Relaxed structures: Hf2Si

In Hf2Si, a fraction x of the Hf atoms was replaced by Zr. Every composition used one cell of 9 atoms with 6 of these sites, and the atoms and the lattice relaxed.

Hf2Si (P-62m), relaxed in TM (VASP):
{"group": "P-62m", "cell": {"a": 7.23, "c": 3.681}, "sites": [["Hf", "3f", 0, 0.404, 0], ["Hf", "3g", 0, 0.7437, 0.5], ["Si", "1a", 0, 0, 0], ["Si", "2d", "1/3", "2/3", 0.5]]}

Hf2Si (P-62m), relaxed in r2SCAN+SOC (our DFT code):
{"group": "P-62m", "cell": {"a": 7.257, "c": 3.714}, "sites": [["Hf", "3f", 0, 0.4043, 0], ["Hf", "3g", 0, 0.7447, 0.5], ["Si", "1a", 0, 0, 0], ["Si", "2d", "1/3", "2/3", 0.5]]}

Hf2Si (P-62m), relaxed in rev-vdW-DF2 (CP2K):
{"group": "P-62m", "cell": {"a": 7.264, "c": 3.72}, "sites": [["Hf", "3f", 0, 0.4039, 0], ["Hf", "3g", 0, 0.7438, 0.5], ["Si", "1a", 0, 0, 0], ["Si", "2d", "1/3", "2/3", 0.5]]}

Hf5ZrSi3 (Amm2), relaxed in PBEsol (our DFT code):
{"group": "Amm2", "cell": {"a": 3.694, "b": 12.542, "c": 7.23}, "sites": [["Hf", "2b", 0.5, 0, 0.7429], ["Hf", "4d", 0, 0.202, 0.7984], ["Hf", "4e", 0.5, 0.1281, 0.128], ["Si", "2a", 0, 0, 0.9988], ["Si", "4e", 0.5, 0.1675, 0.5004], ["Zr", "2a", 0, 0, 0.4048]]}

Hf5ZrSi3 (Amm2), relaxed in TM (VASP):
{"group": "Amm2", "cell": {"a": 3.697, "b": 12.558, "c": 7.239}, "sites": [["Hf", "2b", 0.5, 0, 0.7436], ["Hf", "4d", 0, 0.202, 0.7983], ["Hf", "4e", 0.5, 0.1278, 0.1276], ["Si", "2a", 0, 0, 0.9987], ["Si", "4e", 0.5, 0.1677, 0.5005], ["Zr", "2a", 0, 0, 0.405]]}

Hf2Zr4Si3 (Amm2), relaxed in PBEsol (our DFT code):
{"group": "Amm2", "cell": {"a": 3.724, "b": 12.607, "c": 7.279}, "sites": [["Hf", "4e", 0.5, 0.1279, 0.129], ["Si", "2a", 0, 0, 0.001], ["Si", "4e", 0.5, 0.1678, 0.4993], ["Zr", "2a", 0, 0, 0.4043], ["Zr", "2b", 0.5, 0, 0.7436], ["Zr", "4d", 0, 0.2024, 0.7972]]}

Hf2Zr4Si3 (Amm2), relaxed in LDA (Quantum ESPRESSO):
{"group": "Amm2", "cell": {"a": 3.708, "b": 12.496, "c": 7.213}, "sites": [["Hf", "4e", 0.5, 0.128, 0.1293], ["Si", "2a", 0, 0, 0.0009], ["Si", "4e", 0.5, 0.1679, 0.4993], ["Zr", "2a", 0, 0, 0.405], ["Zr", "2b", 0.5, 0, 0.7431], ["Zr", "4d", 0, 0.2027, 0.7969]]}

Hf2Zr4Si3 (Amm2), relaxed in TM (VASP):
{"group": "Amm2", "cell": {"a": 3.736, "b": 12.643, "c": 7.302}, "sites": [["Hf", "4e", 0.5, 0.1275, 0.1285], ["Si", "2a", 0, 0, 0.0015], ["Si", "4e", 0.5, 0.1677, 0.4992], ["Zr", "2a", 0, 0, 0.404], ["Zr", "2b", 0.5, 0, 0.7446], ["Zr", "4d", 0, 0.2026, 0.7973]]}

Hf2Zr4Si3 (Amm2), relaxed in r2SCAN+SOC (our DFT code):
{"group": "Amm2", "cell": {"a": 3.766, "b": 12.693, "c": 7.333}, "sites": [["Hf", "4e", 0.5, 0.1272, 0.8718], ["Si", "2a", 0, 0, 0.9984], ["Si", "4e", 0.5, 0.1679, 0.501], ["Zr", "2a", 0, 0, 0.596], ["Zr", "2b", 0.5, 0, 0.2547], ["Zr", "4d", 0, 0.2025, 0.2027]]}

Hf2Zr4Si3 (Amm2), relaxed in HSE06 (our DFT code):
{"group": "Amm2", "cell": {"a": 3.758, "b": 12.689, "c": 7.324}, "sites": [["Hf", "4e", 0.5, 0.1271, 0.872], ["Si", "2a", 0, 0, 0.9998], ["Si", "4e", 0.5, 0.1675, 0.5004], ["Zr", "2a", 0, 0, 0.5954], ["Zr", "2b", 0.5, 0, 0.2546], ["Zr", "4d", 0, 0.2025, 0.2028]]}

Hf2Zr4Si3 (Amm2), relaxed in rev-vdW-DF2 (CP2K):
{"group": "Amm2", "cell": {"a": 3.754, "b": 12.692, "c": 7.322}, "sites": [["Hf", "4e", 0.5, 0.1279, 0.871], ["Si", "2a", 0, 0, 0.9991], ["Si", "4e", 0.5, 0.1678, 0.5006], ["Zr", "2a", 0, 0, 0.5954], ["Zr", "2b", 0.5, 0, 0.2565], ["Zr", "4d", 0, 0.2022, 0.2029]]}

HfZr5Si3 (Amm2), relaxed in PBEsol (our DFT code):
{"group": "Amm2", "cell": {"a": 3.729, "b": 12.644, "c": 7.3}, "sites": [["Hf", "2b", 0.5, 0, 0.7431], ["Si", "2a", 0, 0, 0.999], ["Si", "4e", 0.5, 0.1655, 0.5007], ["Zr", "2a", 0, 0, 0.4052], ["Zr", "4d", 0, 0.2023, 0.798], ["Zr", "4e", 0.5, 0.1288, 0.1277]]}

HfZr5Si3 (Amm2), relaxed in TM (VASP):
{"group": "Amm2", "cell": {"a": 3.742, "b": 12.689, "c": 7.326}, "sites": [["Hf", "2b", 0.5, 0, 0.7436], ["Si", "2a", 0, 0, 0.9981], ["Si", "4e", 0.5, 0.1656, 0.5009], ["Zr", "2a", 0, 0, 0.4057], ["Zr", "4d", 0, 0.2022, 0.7979], ["Zr", "4e", 0.5, 0.1282, 0.1275]]}

Zr2Si (P-62m), relaxed in LDA (Quantum ESPRESSO):
{"group": "P-62m", "cell": {"a": 7.252, "c": 3.724}, "sites": [["Si", "1a", 0, 0, 0], ["Si", "2d", "1/3", "2/3", 0.5], ["Zr", "3f", 0, 0.4056, 0], ["Zr", "3g", 0, 0.7422, 0.5]]}

Zr2Si (P-62m), relaxed in TM (VASP):
{"group": "P-62m", "cell": {"a": 7.353, "c": 3.748}, "sites": [["Si", "1a", 0, 0, 0], ["Si", "2d", "1/3", "2/3", 0.5], ["Zr", "3f", 0, 0.4047, 0], ["Zr", "3g", 0, 0.7432, 0.5]]}

Zr2Si (P-62m), relaxed in r2SCAN+SOC (our DFT code):
{"group": "P-62m", "cell": {"a": 7.385, "c": 3.78}, "sites": [["Si", "1a", 0, 0, 0], ["Si", "2d", "1/3", "2/3", 0.5], ["Zr", "3f", 0, 0.4045, 0], ["Zr", "3g", 0, 0.7437, 0.5]]}

Zr2Si (P-62m), relaxed in HSE06 (our DFT code):
{"group": "P-62m", "cell": {"a": 7.365, "c": 3.765}, "sites": [["Si", "1a", 0, 0, 0], ["Si", "2d", "1/3", "2/3", 0.5], ["Zr", "3f", 0, 0.4047, 0], ["Zr", "3g", 0, 0.7445, 0.5]]}
